Relaxed structures: Ag8Cu

Films of Ag8Cu were cut with (001), (010) or (100) faces. Each has the bulk's composition, and bare surfaces. Indices refer to the conventional cell of the ordered crystal (P-1). On the cubic axes of the simpler crystal in which Cu and Ag aren't told apart, (001) is of the type {531}, (010) is of the type {321} and (100) is of the type {731}. The in-plane lattice was held at the bulk's, and all atoms relaxed.

The (010) surface of Ag8Cu (P-1), 9.7 Å film, relaxed in r2SCAN:
18
Lattice="4.9645 0.0024 0 -1.6042 6.1755 0 0 0 22.1307" pbc="T T F"
Ag -1.003 5.699 6.663
Ag 1.561 4.425 7.064
Ag 4.11 2.953 7.495
Ag 1.655 1.708 8.015
Cu 4.074 0.464 8.662
Ag -0.002 5.317 9.204
Ag 2.486 3.983 9.691
Ag 0.004 2.598 10.21
Ag 2.507 1.291 10.781
Ag 3.297 6.14 11.35
Ag 0.836 4.831 11.921
Ag 3.319 3.448 12.439
Ag 0.841 2.111 12.926
Cu 3.334 0.791 13.469
Ag -0.816 5.72 14.116
Ag 1.694 4.477 14.636
Ag -0.721 3.004 15.066
Ag 1.842 1.729 15.468

The (010) surface of Ag8Cu (P-1), 9.7 Å film, relaxed in PBEsol:
18
Lattice="4.9068 0.0003 0 -1.5881 6.1101 0 0 0 22.1307" pbc="T T F"
Ag -0.969 5.644 6.7
Ag 1.558 4.382 7.11
Ag 4.069 2.935 7.543
Ag 1.641 1.695 8.057
Cu 4.033 0.453 8.686
Ag -0.002 5.255 9.221
Ag 2.456 3.934 9.711
Ag 0.003 2.57 10.223
Ag 2.474 1.274 10.786
Ag 3.26 6.075 11.345
Ag 0.823 4.779 11.907
Ag 3.277 3.415 12.42
Ag 0.828 2.093 12.91
Cu 3.288 0.786 13.445
Ag -0.814 5.654 14.074
Ag 1.664 4.414 14.588
Ag -0.731 2.967 15.02
Ag 1.796 1.704 15.43

The (100) surface of Ag8Cu (P-1), 9.4 Å film, relaxed in r2SCAN:
18
Lattice="6.3805 0.0075 0 -0.6092 4.9438 0 0 0 21.8532" pbc="T T F"
Ag 5.211 3.966 6.623
Ag 2.467 2.951 7.038
Ag 0.047 1.588 7.497
Ag 3.743 0.532 7.922
Cu 0.652 4.236 8.595
Ag 4.493 3.056 9.082
Ag 1.871 1.879 9.575
Ag 5.724 0.688 10.134
Ag 2.506 4.502 10.635
Ag 0.016 3.325 11.218
Ag 3.787 2.203 11.719
Ag 1.261 1.004 12.278
Ag 4.409 4.778 12.772
Cu 1.87 3.591 13.258
Ag 5.769 2.359 13.931
Ag 3.084 1.295 14.356
Ag 0.055 4.876 14.816
Ag 3.691 3.868 15.23

The (100) surface of Ag8Cu (P-1), 9.4 Å film, relaxed in PBEsol:
18
Lattice="6.3132 0.0003 0 -0.6082 4.8871 0 0 0 21.8532" pbc="T T F"
Ag 5.143 3.912 6.662
Ag 2.44 2.904 7.079
Ag 0.039 1.571 7.539
Ag 3.705 0.518 7.963
Cu 0.636 4.184 8.621
Ag 4.435 3.018 9.1
Ag 1.848 1.856 9.596
Ag 5.66 0.678 10.143
Ag 2.479 4.446 10.642
Ag 0.008 3.287 11.211
Ag 3.748 2.169 11.71
Ag 1.247 0.99 12.257
Ag 4.365 4.715 12.753
Cu 1.851 3.549 13.232
Ag 5.703 2.328 13.89
Ag 3.056 1.275 14.314
Ag 0.047 4.829 14.774
Ag 3.657 3.822 15.192
